Relaxed structures: WSe2

Biaxial strain was applied to WSe2 in the (0001) plane. Positive strain is tensile. The atoms and the rest of the lattice relaxed, so that the only stress is the imposed one.

WSe2 (P63/mmc), -2.4% biaxial strain in the (0001) plane, relaxed in PBE+D3(BJ) (GPAW):
{"group": "P6_3/mmc", "cell": {"a": 3.199, "c": 12.895}, "sites": [["Se", "4f", "1/3", "2/3", 0.617], ["W", "2c", "1/3", "2/3", 0.25]]}
